Relaxed structures: Nb3Pt

The amount of Ni in Nb3Pt was varied, by putting it in place of one Pt atom in cells of 32 and 16 atoms. In each cell the atoms and the lattice relaxed.

Nb3Pt (Pm-3n), relaxed in OFR2 (VASP):
{"group": "Pm-3n", "cell": {"a": 5.14}, "sites": [["Nb", "6c", 0, 0.5, 0.25], ["Pt", "2a", 0, 0, 0]]}

Nb3Pt (Pm-3n), relaxed in r2SCAN+rVV10+SOC (our DFT code):
{"group": "Pm-3n", "cell": {"a": 5.156}, "sites": [["Nb", "6c", 0, 0.5, 0.25], ["Pt", "2a", 0, 0, 0]]}

Nb3Pt (Pm-3n), relaxed in HSE03 (our DFT code):
{"group": "Pm-3n", "cell": {"a": 5.156}, "sites": [["Nb", "6c", 0, 0.5, 0.25], ["Pt", "2a", 0, 0, 0]]}

Ni substituting for Pt in Nb3Pt (Pm-3n), 12.5% Ni, relaxed in r2SCAN (our DFT code):
{"group": "Im-3", "cell": {"a": 10.32}, "sites": [["Nb", "24g", 0, 0.1248, 0.2456], ["Nb", "24g", 0, 0.3752, 0.2515], ["Ni", "2a", 0, 0, 0], ["Pt", "6b", 0, 0, 0.5], ["Pt", "8c", 0.25, 0.25, 0.25]]}

Ni substituting for Pt in Nb3Pt (Pm-3n), 12.5% Ni, relaxed in PBEsol (our DFT code):
{"group": "Im-3", "cell": {"a": 10.242}, "sites": [["Nb", "24g", 0, 0.1247, 0.2461], ["Nb", "24g", 0, 0.375, 0.2512], ["Ni", "2a", 0, 0, 0], ["Pt", "6b", 0, 0, 0.5], ["Pt", "8c", 0.25, 0.25, 0.25]]}

Ni substituting for Pt in Nb3Pt (Pm-3n), 12.5% Ni, relaxed in OFR2 (VASP):
{"group": "Im-3", "cell": {"a": 10.259}, "sites": [["Nb", "24g", 0, 0.1248, 0.2457], ["Nb", "24g", 0, 0.3751, 0.2515], ["Ni", "2a", 0, 0, 0], ["Pt", "6b", 0, 0, 0.5], ["Pt", "8c", 0.25, 0.25, 0.25]]}

Ni substituting for Pt in Nb3Pt (Pm-3n), 12.5% Ni, relaxed in r2SCAN+rVV10+SOC (our DFT code):
{"group": "Im-3", "cell": {"a": 10.29}, "sites": [["Nb", "24g", 0, 0.1248, 0.2459], ["Nb", "24g", 0, 0.3752, 0.2513], ["Ni", "2a", 0, 0, 0], ["Pt", "6b", 0, 0, 0.5], ["Pt", "8c", 0.25, 0.25, 0.25]]}

Ni substituting for Pt in Nb3Pt (Pm-3n), 12.5% Ni, relaxed in HSE03 (our DFT code):
{"group": "Im-3", "cell": {"a": 10.288}, "sites": [["Nb", "24g", 0, 0.125, 0.2455], ["Nb", "24g", 0, 0.3753, 0.2516], ["Ni", "2a", 0, 0, 0], ["Pt", "6b", 0, 0, 0.5], ["Pt", "8c", 0.25, 0.25, 0.25]]}

Ni substituting for Pt in Nb3Pt (Pm-3n), 12.5% Ni, relaxed in HSE06 (our DFT code):
{"group": "Im-3", "cell": {"a": 10.283}, "sites": [["Nb", "24g", 0, 0.125, 0.2454], ["Nb", "24g", 0, 0.3754, 0.2515], ["Ni", "2a", 0, 0, 0], ["Pt", "6b", 0, 0, 0.5], ["Pt", "8c", 0.25, 0.25, 0.25]]}

Ni substituting for Pt in Nb3Pt (Pm-3n), 25% Ni, relaxed in r2SCAN (our DFT code):
{"group": "Fm-3", "cell": {"a": 10.295}, "sites": [["Nb", "48h", 0, 0.2453, 0.1247], ["Ni", "4a", 0, 0, 0], ["Pt", "4b", 0, 0, 0.5], ["Pt", "8c", 0.25, 0.25, 0.25]]}

Ni substituting for Pt in Nb3Pt (Pm-3n), 25% Ni, relaxed in PBEsol (our DFT code):
{"group": "Fm-3", "cell": {"a": 10.217}, "sites": [["Nb", "48h", 0, 0.2457, 0.1247], ["Ni", "4a", 0, 0, 0], ["Pt", "4b", 0, 0, 0.5], ["Pt", "8c", 0.25, 0.25, 0.25]]}

Ni substituting for Pt in Nb3Pt (Pm-3n), 25% Ni, relaxed in OFR2 (VASP):
{"group": "Fm-3", "cell": {"a": 10.234}, "sites": [["Nb", "48h", 0, 0.2454, 0.1247], ["Ni", "4a", 0, 0, 0], ["Pt", "4b", 0, 0, 0.5], ["Pt", "8c", 0.25, 0.25, 0.25]]}

Ni substituting for Pt in Nb3Pt (Pm-3n), 25% Ni, relaxed in r2SCAN+rVV10+SOC (our DFT code):
{"group": "Fm-3", "cell": {"a": 10.265}, "sites": [["Nb", "48h", 0, 0.2458, 0.1247], ["Ni", "4a", 0, 0, 0], ["Pt", "4b", 0, 0, 0.5], ["Pt", "8c", 0.25, 0.25, 0.25]]}

Ni substituting for Pt in Nb3Pt (Pm-3n), 25% Ni, relaxed in HSE03 (our DFT code):
{"group": "Fm-3", "cell": {"a": 10.263}, "sites": [["Nb", "48h", 0, 0.2455, 0.1248], ["Ni", "4a", 0, 0, 0], ["Pt", "4b", 0, 0, 0.5], ["Pt", "8c", 0.25, 0.25, 0.25]]}

Ni substituting for Pt in Nb3Pt (Pm-3n), 25% Ni, relaxed in HSE06 (our DFT code):
{"group": "Fm-3", "cell": {"a": 10.258}, "sites": [["Nb", "48h", 0, 0.2454, 0.1247], ["Ni", "4a", 0, 0, 0], ["Pt", "4b", 0, 0, 0.5], ["Pt", "8c", 0.25, 0.25, 0.25]]}
